Relaxed structures: BaRh2SnAs

In BaRh2SnAs, one As atom in 5 was replaced by P, Zn or Sb. All runs used one cell of 25 atoms, in which the atoms and the lattice relaxed.

BaRh2SnAs (I4mm), relaxed in r2SCAN:
{"group": "I4mm", "cell": {"a": 4.165, "c": 13.504}, "sites": [["As", "2a", 0, 0, 0.6357], ["Ba", "2a", 0, 0, 0.0024], ["Rh", "4b", 0, 0.5, 0.226], ["Sn", "2a", 0, 0, 0.344]]}

BaRh2SnAs (I4mm), relaxed in PBEsol:
{"group": "I4mm", "cell": {"a": 4.135, "c": 13.151}, "sites": [["As", "2a", 0, 0, 0.6326], ["Ba", "2a", 0, 0, 0.0021], ["Rh", "4b", 0, 0.5, 0.2258], ["Sn", "2a", 0, 0, 0.3478]]}

BaRh2SnAs (I4mm), relaxed in HSE06:
{"group": "I4mm", "cell": {"a": 4.15, "c": 13.427}, "sites": [["As", "2a", 0, 0, 0.6363], ["Ba", "2a", 0, 0, 0.0029], ["Rh", "4b", 0, 0.5, 0.2256], ["Sn", "2a", 0, 0, 0.3438]]}

P substituting for As in BaRh2SnAs (I4mm), 1 in 5, relaxed in r2SCAN:
{"group": "I4", "cell": {"a": 9.269, "c": 13.545}, "sites": [["As", "8c", 0.1, 0.6999, 0.6654], ["Ba", "2a", 0, 0, 0.7981], ["Ba", "8c", 0.0977, 0.7043, 0.2962], ["P", "2a", 0, 0, 0.1531], ["Rh", "4b", 0, 0.5, 0.0748], ["Rh", "8c", 0.0986, 0.1968, 0.0759], ["Rh", "8c", 0.1006, 0.2006, 0.5746], ["Sn", "2a", 0, 0, 0.4568], ["Sn", "8c", 0.0993, 0.6996, 0.9559]]}

P substituting for As in BaRh2SnAs (I4mm), 1 in 5, relaxed in PBEsol:
{"group": "I4", "cell": {"a": 9.199, "c": 13.211}, "sites": [["As", "8c", 0.0998, 0.6998, 0.0686], ["Ba", "2a", 0, 0, 0.1981], ["Ba", "8c", 0.0975, 0.705, 0.6966], ["P", "2a", 0, 0, 0.5553], ["Rh", "4b", 0, 0.5, 0.4748], ["Rh", "8c", 0.0987, 0.1973, 0.476], ["Rh", "8c", 0.1009, 0.2008, 0.9749], ["Sn", "2a", 0, 0, 0.8536], ["Sn", "8c", 0.0993, 0.6997, 0.3521]]}

P substituting for As in BaRh2SnAs (I4mm), 1 in 5, relaxed in HSE06:
{"group": "I4", "cell": {"a": 9.235, "c": 13.48}, "sites": [["As", "8c", 0.0998, 0.6999, 0.0648], ["Ba", "2a", 0, 0, 0.1973], ["Ba", "8c", 0.0973, 0.7046, 0.6958], ["P", "2a", 0, 0, 0.5517], ["Rh", "4b", 0, 0.5, 0.4751], ["Rh", "8c", 0.0986, 0.197, 0.4763], ["Rh", "8c", 0.1008, 0.2007, 0.9752], ["Sn", "2a", 0, 0, 0.8574], ["Sn", "8c", 0.0994, 0.6996, 0.3561]]}

Zn substituting for As in BaRh2SnAs (I4mm), 1 in 5, relaxed in r2SCAN:
{"group": "I4", "cell": {"a": 9.467, "c": 12.897}, "sites": [["As", "8c", 0.1014, 0.2967, 0.7389], ["Ba", "2a", 0, 0, 0.6046], ["Ba", "8c", 0.1036, 0.3086, 0.0997], ["Rh", "4b", 0, 0.5, 0.3264], ["Rh", "8c", 0.0959, 0.8024, 0.8335], ["Rh", "8c", 0.1006, 0.8005, 0.3209], ["Sn", "2a", 0, 0, 0.9592], ["Sn", "8c", 0.098, 0.2948, 0.4416], ["Zn", "2a", 0, 0, 0.2155]]}

Zn substituting for As in BaRh2SnAs (I4mm), 1 in 5, relaxed in PBEsol:
{"group": "I4", "cell": {"a": 9.394, "c": 12.534}, "sites": [["As", "8c", 0.1025, 0.703, 0.2636], ["Ba", "2a", 0, 0, 0.3949], ["Ba", "8c", 0.1035, 0.6901, 0.9003], ["Rh", "4b", 0, 0.5, 0.173], ["Rh", "8c", 0.0955, 0.1975, 0.1663], ["Rh", "8c", 0.099, 0.1969, 0.6801], ["Sn", "2a", 0, 0, 0.0354], ["Sn", "8c", 0.0984, 0.7059, 0.5543], ["Zn", "2a", 0, 0, 0.7951]]}

Zn substituting for As in BaRh2SnAs (I4mm), 1 in 5, relaxed in HSE06:
{"group": "I4", "cell": {"a": 9.45, "c": 12.807}, "sites": [["As", "8c", 0.1013, 0.7032, 0.4605], ["Ba", "2a", 0, 0, 0.595], ["Ba", "8c", 0.1043, 0.6908, 0.1003], ["Rh", "4b", 0, 0.5, 0.374], ["Rh", "8c", 0.0958, 0.1976, 0.3672], ["Rh", "8c", 0.1014, 0.2011, 0.8785], ["Sn", "2a", 0, 0, 0.2414], ["Sn", "8c", 0.0983, 0.7049, 0.7587], ["Zn", "2a", 0, 0, 0.9842]]}

Sb substituting for As in BaRh2SnAs (I4mm), 1 in 5, relaxed in r2SCAN:
{"group": "I4", "cell": {"a": 9.393, "c": 13.463}, "sites": [["As", "8c", 0.0995, 0.7006, 0.0632], ["Ba", "2a", 0, 0, 0.1983], ["Ba", "8c", 0.1046, 0.6915, 0.7003], ["Rh", "4b", 0, 0.5, 0.4738], ["Rh", "8c", 0.099, 0.1986, 0.9735], ["Rh", "8c", 0.1022, 0.2053, 0.4703], ["Sb", "2a", 0, 0, 0.5747], ["Sn", "2a", 0, 0, 0.8548], ["Sn", "8c", 0.1019, 0.6987, 0.3564]]}

Sb substituting for As in BaRh2SnAs (I4mm), 1 in 5, relaxed in PBEsol:
{"group": "I4", "cell": {"a": 9.332, "c": 13.063}, "sites": [["As", "8c", 0.1, 0.2994, 0.7339], ["Ba", "2a", 0, 0, 0.6011], ["Ba", "8c", 0.1051, 0.3097, 0.0995], ["Rh", "4b", 0, 0.5, 0.3261], ["Rh", "8c", 0.0987, 0.8018, 0.8267], ["Rh", "8c", 0.1017, 0.7955, 0.3292], ["Sb", "2a", 0, 0, 0.2199], ["Sn", "2a", 0, 0, 0.9505], ["Sn", "8c", 0.1022, 0.3011, 0.4474]]}

Sb substituting for As in BaRh2SnAs (I4mm), 1 in 5, relaxed in HSE06:
{"group": "I4", "cell": {"a": 9.362, "c": 13.364}, "sites": [["As", "8c", 0.0999, 0.7007, 0.0623], ["Ba", "2a", 0, 0, 0.1978], ["Ba", "8c", 0.1053, 0.6908, 0.6998], ["Rh", "4b", 0, 0.5, 0.4742], ["Rh", "8c", 0.0988, 0.1984, 0.9735], ["Rh", "8c", 0.102, 0.2046, 0.471], ["Sb", "2a", 0, 0, 0.5761], ["Sn", "2a", 0, 0, 0.854], ["Sn", "8c", 0.1019, 0.6988, 0.3568]]}
